Relaxed structures: HfFeNiSi2

Films of HfFeNiSi2 with (100) faces were cut to different thicknesses. Each has the bulk's composition, and bare surfaces. The in-plane lattice was held at the bulk's, and all atoms relaxed.

The (100) surface of HfFeNiSi2 (I-4m2), 3.7 Å film, relaxed in PBEsol:
10
Lattice="3.6984 0 0 0 9.6183 0 0 0 14.8493" pbc="T T F"
Si 1.849 8.555 5.787
Fe 0 7.339 6.191
Si 1.849 1.355 6.603
Ni 0 2.4 7.109
Hf 1.849 4.396 7.19
Ni 1.849 7.21 7.74
Hf 0 9.205 7.659
Si 0 6.164 8.247
Fe 1.849 2.53 8.658
Si 0 3.745 9.062

The (100) surface of HfFeNiSi2 (I-4m2), 3.7 Å film, relaxed in r2SCAN:
10
Lattice="3.7109 0 0 0 9.627 0 0 0 14.8493" pbc="T T F"
Si 1.855 8.571 5.778
Fe 0 7.351 6.148
Si 1.855 1.369 6.638
Ni 0 2.391 7.152
Hf 1.855 4.387 7.204
Hf 0 9.2 7.646
Ni 1.855 7.204 7.697
Si 0 6.182 8.212
Fe 1.855 2.537 8.701
Si 0 3.758 9.071

The (100) surface of HfFeNiSi2 (I-4m2), 5.5 Å film, spin-polarized, relaxed in PBEsol:
15
Lattice="3.6984 0 0 0 9.6183 0 0 0 16.6987" pbc="T T F"
Si 1.849 8.387 6.296
Si 1.849 1.167 6.431
Fe 0 7.12 6.452
Ni 0 2.374 6.585
Hf 1.849 4.951 6.721
Fe 1.849 2.37 8.349
Si 0 3.671 8.349
Si 0 6.063 8.349
Ni 1.849 7.343 8.349
Hf 0 9.505 8.349
Hf 1.849 4.951 9.978
Ni 0 2.374 10.114
Fe 0 7.12 10.247
Si 1.849 1.167 10.267
Si 1.849 8.387 10.402

The (100) surface of HfFeNiSi2 (I-4m2), 5.5 Å film, spin-polarized, relaxed in r2SCAN (doubtful):
15
Lattice="3.7109 0 0 0 9.627 0 0 0 16.6987" pbc="T T F"
Si 1.855 1.201 6.274
Fe 0 7.06 6.3
Si 1.855 8.478 6.318
Ni 0 2.409 6.54
Hf 1.855 4.841 6.737
Hf 0 0.076 8.349
Fe 1.855 2.248 8.349
Si 0 3.651 8.349
Si 0 6.062 8.349
Ni 1.855 7.376 8.349
Hf 1.855 4.841 9.962
Ni 0 2.409 10.159
Si 1.855 1.201 10.425
Fe 0 7.06 10.399
Si 1.855 8.478 10.381

The (100) surface of HfFeNiSi2 (I-4m2), 7.4 Å film, spin-polarized, relaxed in PBEsol:
20
Lattice="3.6984 0 0 0 9.6183 0 0 0 18.548" pbc="T T F"
Si 1.849 1.115 6.332
Si 1.849 8.325 6.351
Ni 0 2.319 6.505
Fe 0 7.08 6.6
Hf 1.849 5.098 6.745
Fe 1.849 2.428 8.204
Hf 0 9.55 8.244
Si 0 3.691 8.254
Ni 1.849 7.281 8.438
Si 0 6.014 8.538
Si 1.849 1.205 10.01
Ni 0 2.471 10.11
Hf 1.849 4.741 10.304
Fe 0 7.238 10.344
Si 1.849 8.5 10.294
Hf 0 0.289 11.803
Fe 1.849 2.27 11.948
Ni 1.849 7.128 12.043
Si 0 3.516 12.197
Si 0 5.924 12.216

The (100) surface of HfFeNiSi2 (I-4m2), 7.4 Å film, spin-polarized, relaxed in r2SCAN (doubtful):
20
Lattice="3.7109 0 0 0 9.627 0 0 0 18.548" pbc="T T F"
Fe 0 7.062 6.25
Si 1.855 1.242 6.295
Si 1.855 8.511 6.291
Ni 0 2.469 6.528
Hf 1.855 4.713 6.709
Ni 1.855 7.266 8.235
Hf 0 0.094 8.301
Fe 1.855 2.342 8.326
Si 0 5.98 8.316
Si 0 3.642 8.435
Si 1.855 8.455 10.113
Si 1.855 1.167 10.232
Hf 1.855 4.908 10.247
Fe 0 7.156 10.222
Ni 0 2.452 10.313
Hf 0 9.527 11.839
Ni 1.855 7.283 12.02
Fe 1.855 2.249 12.298
Si 0 3.697 12.257
Si 0 6.055 12.253
